Relaxed structures: Ti3Ru4Al

In Ti3Ru4Al, one Ru atom in 16 (next to 4 Al and 4 Ti) was replaced by Fe or Pt. All runs used one cell of 32 atoms, in which the atoms and the lattice relaxed.

Ti3Ru4Al (Pmmm), relaxed in HSE06:
{"group": "Pmmm", "cell": {"a": 3.042, "b": 4.28, "c": 8.572}, "sites": [["Al", "1c", 0, 0, 0.5], ["Ru", "1f", 0.5, 0.5, 0], ["Ru", "1h", 0.5, 0.5, 0.5], ["Ru", "2s", 0.5, 0, 0.2484], ["Ti", "1a", 0, 0, 0], ["Ti", "2r", 0, 0.5, 0.2572]]}

Fe substituting for Ru (next to 4 Al and 4 Ti) in Ti3Ru4Al (Pmmm), 1 in 16, relaxed in r2SCAN:
{"group": "Fmmm", "cell": {"a": 8.575, "b": 12.2, "c": 17.154}, "sites": [["Al", "16o", 0.2476, 0.1233, 0.5], ["Fe", "4b", 0, 0, 0.5], ["Ru", "4a", 0, 0, 0], ["Ru", "8c", 0, 0.25, 0.25], ["Ru", "8h", 0, 0.2491, 0.5], ["Ru", "8i", 0, 0, 0.2499], ["Ru", "16j", 0.25, 0.25, 0.1252], ["Ru", "16n", 0.2488, 0, 0.375], ["Ti", "16k", 0.25, 0.1253, 0.25], ["Ti", "16m", 0, 0.1233, 0.3804], ["Ti", "16m", 0, 0.1253, 0.1213]]}

Fe substituting for Ru (next to 4 Al and 4 Ti) in Ti3Ru4Al (Pmmm), 1 in 16, relaxed in PBEsol:
{"group": "Fmmm", "cell": {"a": 8.527, "b": 12.138, "c": 17.056}, "sites": [["Al", "16o", 0.2476, 0.1234, 0.5], ["Fe", "4b", 0, 0, 0.5], ["Ru", "4a", 0, 0, 0], ["Ru", "8c", 0, 0.25, 0.25], ["Ru", "8h", 0, 0.2494, 0.5], ["Ru", "8i", 0, 0, 0.25], ["Ru", "16j", 0.25, 0.25, 0.1254], ["Ru", "16n", 0.2491, 0, 0.3748], ["Ti", "16k", 0.25, 0.1253, 0.25], ["Ti", "16m", 0, 0.1233, 0.3803], ["Ti", "16m", 0, 0.1254, 0.1215]]}

Fe substituting for Ru (next to 4 Al and 4 Ti) in Ti3Ru4Al (Pmmm), 1 in 16, relaxed in HSE06:
{"group": "Fmmm", "cell": {"a": 8.546, "b": 12.143, "c": 17.096}, "sites": [["Al", "16o", 0.2475, 0.1233, 0.5], ["Fe", "4b", 0, 0, 0.5], ["Ru", "4a", 0, 0, 0], ["Ru", "8c", 0, 0.25, 0.25], ["Ru", "8h", 0, 0.2488, 0.5], ["Ru", "8i", 0, 0, 0.2499], ["Ru", "16j", 0.25, 0.25, 0.1254], ["Ru", "16n", 0.2485, 0, 0.3748], ["Ti", "16k", 0.25, 0.1253, 0.25], ["Ti", "16m", 0, 0.1234, 0.3801], ["Ti", "16m", 0, 0.1253, 0.1213]]}

Pt substituting for Ru (next to 4 Al and 4 Ti) in Ti3Ru4Al (Pmmm), 1 in 16, relaxed in r2SCAN:
{"group": "Fmmm", "cell": {"a": 8.587, "b": 12.229, "c": 17.283}, "sites": [["Al", "16o", 0.2473, 0.1269, 0], ["Pt", "4b", 0, 0, 0.5], ["Ru", "4a", 0, 0, 0], ["Ru", "8c", 0, 0.25, 0.25], ["Ru", "8h", 0, 0.2477, 0.5], ["Ru", "8i", 0, 0, 0.2491], ["Ru", "16j", 0.25, 0.25, 0.1257], ["Ru", "16n", 0.2483, 0, 0.3746], ["Ti", "16k", 0.25, 0.1248, 0.25], ["Ti", "16m", 0, 0.125, 0.121], ["Ti", "16m", 0, 0.1273, 0.3753]]}

Pt substituting for Ru (next to 4 Al and 4 Ti) in Ti3Ru4Al (Pmmm), 1 in 16, relaxed in PBEsol:
{"group": "Fmmm", "cell": {"a": 8.537, "b": 12.166, "c": 17.188}, "sites": [["Al", "16o", 0.2473, 0.1267, 0], ["Pt", "4b", 0, 0, 0.5], ["Ru", "4a", 0, 0, 0], ["Ru", "8c", 0, 0.25, 0.25], ["Ru", "8h", 0, 0.2477, 0.5], ["Ru", "8i", 0, 0, 0.2491], ["Ru", "16j", 0.25, 0.25, 0.1259], ["Ru", "16n", 0.2483, 0, 0.3744], ["Ti", "16k", 0.25, 0.1248, 0.25], ["Ti", "16m", 0, 0.125, 0.1212], ["Ti", "16m", 0, 0.1273, 0.375]]}

Pt substituting for Ru (next to 4 Al and 4 Ti) in Ti3Ru4Al (Pmmm), 1 in 16, relaxed in HSE06:
{"group": "Fmmm", "cell": {"a": 8.565, "b": 12.173, "c": 17.207}, "sites": [["Al", "16o", 0.2467, 0.1272, 0], ["Pt", "4b", 0, 0, 0.5], ["Ru", "4a", 0, 0, 0], ["Ru", "8c", 0, 0.25, 0.25], ["Ru", "8h", 0, 0.2476, 0.5], ["Ru", "8i", 0, 0, 0.2492], ["Ru", "16j", 0.25, 0.25, 0.1259], ["Ru", "16n", 0.2483, 0, 0.3745], ["Ti", "16k", 0.25, 0.1247, 0.25], ["Ti", "16m", 0, 0.125, 0.121], ["Ti", "16m", 0, 0.1274, 0.3751]]}
